Relaxed structures: PdSe2

Films of PdSe2 with (100) faces were cut to different thicknesses. Each has the bulk's composition, and bare surfaces. The in-plane lattice was held at the bulk's, and all atoms relaxed.

PdSe2 (Pa-3), relaxed in PBE (VASP):
{"group": "Pa-3", "cell": {"a": 6.268}, "sites": [["Pd", "4b", 0, 0, 0.5], ["Se", "8c", 0.1123, 0.1123, 0.1123]]}

The (100) surface of PdSe2 (Pa-3), 6.2 Å film, relaxed in PBE (VASP):
12
Lattice="6.2713 0 0 0 6.2654 0 0 0 17.521" pbc="T T F"
Se 2.357 3.909 6.343
Se 5.493 5.489 6.343
Pd 0.012 3.151 6.998
Pd 3.148 6.247 6.998
Se 0.766 0.745 7.506
Se 3.902 2.388 7.506
Se 0.766 3.877 10.015
Se 3.902 5.521 10.015
Pd 0.012 0.018 10.523
Pd 3.148 3.115 10.523
Se 2.357 0.777 11.178
Se 5.493 2.356 11.178

The (100) surface of PdSe2 (Pa-3), 9.3 Å film, relaxed in PBE (VASP):
18
Lattice="6.2713 0 0 0 6.2654 0 0 0 20.6205" pbc="T T F"
Se 2.256 3.886 6.376
Se 5.392 5.512 6.376
Pd 6.174 3.175 7.122
Pd 3.038 6.223 7.122
Se 0.61 0.701 7.636
Se 3.745 2.432 7.636
Se 0.711 3.848 9.658
Se 3.847 5.551 9.658
Pd 0 0 10.31
Pd 3.136 3.133 10.31
Se 2.424 0.715 10.963
Se 5.56 2.418 10.963
Se 2.526 3.833 12.985
Se 5.662 5.565 12.985
Pd 3.233 0.043 13.498
Pd 0.097 3.09 13.498
Se 0.88 0.754 14.244
Se 4.015 2.379 14.244

The (100) surface of PdSe2 (Pa-3), 12.4 Å film, relaxed in PBE (VASP):
24
Lattice="6.2713 0 0 0 6.2654 0 0 0 23.7201" pbc="T T F"
Se 2.306 3.892 6.328
Se 5.441 5.506 6.328
Pd 6.224 3.179 7.083
Pd 3.088 6.22 7.083
Se 0.667 0.708 7.581
Se 3.802 2.425 7.581
Se 0.777 3.83 9.606
Se 3.912 5.568 9.606
Pd 0.071 -0.001 10.253
Pd 3.207 3.133 10.253
Se 2.498 0.706 10.959
Se 5.634 2.426 10.959
Se 2.498 3.839 12.761
Se 5.634 5.559 12.761
Pd 3.207 0.001 13.467
Pd 0.071 3.132 13.467
Se 0.777 0.697 14.114
Se 3.912 2.435 14.114
Se 0.667 3.84 16.139
Se 3.802 5.558 16.139
Pd 6.224 0.046 16.637
Pd 3.088 3.087 16.637
Se 2.306 0.759 17.392
Se 5.441 2.373 17.392
